Computed properties of Pd3Au2Sn3 (R-3m)

Pd3Au2Sn3 was built from Ag3In2Sn3 (R-3m; itself made from Ag3In by substitution) by replacing Ag by Pd, then replacing In by Au.

Our DFT code relaxed the cell in PBEsol, with our DFT code's soft PAW datasets, plane waves to 420 eV, Gaussian smearing of 0.1 eV. A copy was also relaxed with the hybrid HSE06 (our DFT code), the machine-learned potential PET-OMAD-S and r2SCAN (VASP).

Computing times, on virtual CPUs of a shared AMD EPYC server
Method | k-points | One run
PBEsol (our DFT code) | 7×7×7 | 34 s on 1 CPU
r2SCAN (VASP) | 7×7×7 | not given
HSE06 (our DFT code) | 6×6×6 | 1.9 min on 6 CPUs
PET-OMAD-S | n/a | under 1 s on 1 CPU
One run is the wall time to compute the 8-atom cell from scratch, at fixed geometry with those k-points, plus any analysis of its bands, orbitals and charges, which differs between methods.

A machine-learned potential finds that this structure, once disturbed, distorts and gains at least 90 meV per atom. HSE06 tends to make a metal's bands too wide and its moments too large, so a GGA is often nearer to measurement. The density of states is a broadened average over interpolated bands, and can be 20% or more from the value at the Fermi level itself.

Trigonal, R-3m (No. 166, hexagonal axes), with a = 6.248 Å, c = 12.929 Å
Pd 9e (0, 1/2, 0)
Au 3a (0, 0, 0), 3b (0, 0, 1/2)
Sn 9d (0, 1/2, 1/2)

Property | PBEsol | HSE06 | PET-OMAD-S | r2SCAN
Formation energy (eV/atom) | −0.232 | −0.282 | −0.238 | −0.162
Volume per atom (Å³) | 18.21 | 18.62 | 18.13 | 18.82
Bulk modulus (GPa) | n/a | 109 | 114 | n/a
Density of states at E_F (states/eV per atom) | 0.39 | 0.33 | n/a | 0.40
Shear modulus (GPa) | n/a | 21 | 25 | n/a
Debye temperature from elasticity (K) | n/a | 170 | 183 | n/a
Highest phonon at Γ (cm⁻¹) | 194 | n/a | 197 | n/a

It has no band gap in PBEsol. It has none in HSE06 either. With 10×10×10 k-points in place of 7×7×7, PBEsol gives a density of states at E_F of 0.44 states/eV per atom.

At 0 K, PBEsol finds it unstable, with imaginary vibration at the zone centre (down to 36i cm⁻¹).